Relaxed structures: CoPtNi

Films of CoPtNi with (11-20) faces were cut to different thicknesses. Each has the bulk's composition, and bare surfaces. The in-plane lattice was held at the bulk's, and all atoms relaxed.

CoPtNi (P3m1), spin-polarized, relaxed in PBE:
{"group": "P3m1", "cell": {"a": 2.659, "c": 6.3}, "sites": [["Co", "1a", 0, 0, 0.6807], ["Ni", "1b", "1/3", "2/3", 0.9845], ["Pt", "1c", "2/3", "1/3", 0.3348]]}

The (11-20) surface of CoPtNi (P3m1), 4.0 Å film, spin-polarized, relaxed in PBE:
9
Lattice="6.2998 0 0 0 4.6048 0 0 0 15.6537" pbc="T T F"
Pt 4.174 0.761 6.473
Ni 0.093 2.299 6.672
Co 2.028 3.851 6.71
Ni 0.03 0.002 7.827
Co 2.072 1.528 7.827
Pt 4.207 3.067 7.827
Co 2.028 3.851 8.944
Ni 0.093 2.299 8.982
Pt 4.174 0.761 9.181

The (11-20) surface of CoPtNi (P3m1), 5.3 Å film, spin-polarized, relaxed in PBE:
12
Lattice="6.2998 0 0 0 4.6048 0 0 0 16.9805" pbc="T T F"
Pt 4.151 0.755 6.453
Ni 0.1 2.326 6.748
Co 2.034 3.83 6.794
Ni 0.05 0.018 7.745
Pt 4.216 3.065 7.74
Co 2.049 1.518 7.796
Pt 4.216 0.763 9.241
Ni 0.05 2.32 9.235
Co 2.049 3.82 9.184
Ni 0.1 0.023 10.233
Co 2.034 1.528 10.187
Pt 4.151 3.058 10.528

The (11-20) surface of CoPtNi (P3m1), 6.6 Å film, spin-polarized, relaxed in PBE:
15
Lattice="6.2998 0 0 0 4.6048 0 0 0 18.3074" pbc="T T F"
Pt 4.157 0.763 6.461
Ni 0.105 2.299 6.754
Co 2.027 3.845 6.785
Pt 4.207 3.069 7.723
Ni 0.053 0 7.805
Co 2.048 1.529 7.848
Pt 4.204 0.77 9.154
Ni 0.097 2.31 9.154
Co 2.006 3.843 9.154
Ni 0.053 0 10.502
Co 2.048 1.529 10.459
Pt 4.207 3.069 10.584
Co 2.027 3.845 11.522
Ni 0.105 2.299 11.553
Pt 4.157 0.763 11.846
